Relaxed structures: LaI

In LaI, every La atom was replaced by Al, In or Sb. Each began in the structure of LaI, and the atoms and the lattice relaxed within its symmetry.

LaI (P63/mmc), relaxed in PBE (SIESTA):
{"group": "P6_3/mmc", "cell": {"a": 3.971, "c": 9.867}, "sites": [["I", "2c", "1/3", "2/3", 0.25], ["La", "2a", 0, 0, 0]]}

AlI (P63/mmc), unstable to distortion according to a learned potential, relaxed in PBEsol (our DFT code):
{"group": "P6_3/mmc", "cell": {"a": 4.142, "c": 8.576}, "sites": [["Al", "2a", 0, 0, 0], ["I", "2c", "1/3", "2/3", 0.25]]}

AlI (P63/mmc), unstable to distortion according to a learned potential, relaxed in LDA (VASP):
{"group": "P6_3/mmc", "cell": {"a": 4.071, "c": 8.58}, "sites": [["Al", "2a", 0, 0, 0], ["I", "2c", "1/3", "2/3", 0.25]]}

InI (P63/mmc), relaxed in PBEsol (our DFT code):
{"group": "P6_3/mmc", "cell": {"a": 4.632, "c": 8.493}, "sites": [["I", "2c", "1/3", "2/3", 0.25], ["In", "2a", 0, 0, 0]]}

InI (P63/mmc), relaxed in LDA (VASP):
{"group": "P6_3/mmc", "cell": {"a": 4.489, "c": 8.532}, "sites": [["I", "2c", "1/3", "2/3", 0.25], ["In", "2a", 0, 0, 0]]}

InI (P63/mmc), relaxed in PBE (SIESTA):
{"group": "P6_3/mmc", "cell": {"a": 4.769, "c": 8.679}, "sites": [["I", "2c", "1/3", "2/3", 0.25], ["In", "2a", 0, 0, 0]]}

SbI (P63/mmc), unstable to distortion according to a learned potential, relaxed in PBEsol (our DFT code):
{"group": "P6_3/mmc", "cell": {"a": 3.669, "c": 10.121}, "sites": [["I", "2c", "1/3", "2/3", 0.25], ["Sb", "2a", 0, 0, 0]]}

SbI (P63/mmc), unstable to distortion according to a learned potential, relaxed in LDA (VASP):
{"group": "P6_3/mmc", "cell": {"a": 3.647, "c": 10.065}, "sites": [["I", "2c", "1/3", "2/3", 0.25], ["Sb", "2a", 0, 0, 0]]}

SbI (P63/mmc), unstable to distortion according to a learned potential, relaxed in r2SCAN (VASP):
{"group": "P6_3/mmc", "cell": {"a": 3.757, "c": 10.271}, "sites": [["I", "2c", "1/3", "2/3", 0.25], ["Sb", "2a", 0, 0, 0]]}

SbI (P63/mmc), unstable to distortion according to a learned potential, relaxed in PBE (SIESTA):
{"group": "P6_3/mmc", "cell": {"a": 3.766, "c": 10.348}, "sites": [["I", "2c", "1/3", "2/3", 0.25], ["Sb", "2a", 0, 0, 0]]}

InI (P63/mmc), held on the lattice of LaI, relaxed in PBEsol (our DFT code):
{"group": "P6_3/mmc", "cell": {"a": 3.908, "c": 9.456}, "sites": [["I", "2c", "1/3", "2/3", 0.25], ["In", "2a", 0, 0, 0]]}

InI (P63/mmc), held on the lattice of LaI, relaxed in LDA (VASP):
{"group": "P6_3/mmc", "cell": {"a": 3.881, "c": 9.364}, "sites": [["I", "2c", "1/3", "2/3", 0.25], ["In", "2a", 0, 0, 0]]}

InI (P63/mmc), held on the lattice of LaI, relaxed in PBE (SIESTA):
{"group": "P6_3/mmc", "cell": {"a": 3.971, "c": 9.867}, "sites": [["I", "2c", "1/3", "2/3", 0.25], ["In", "2a", 0, 0, 0]]}
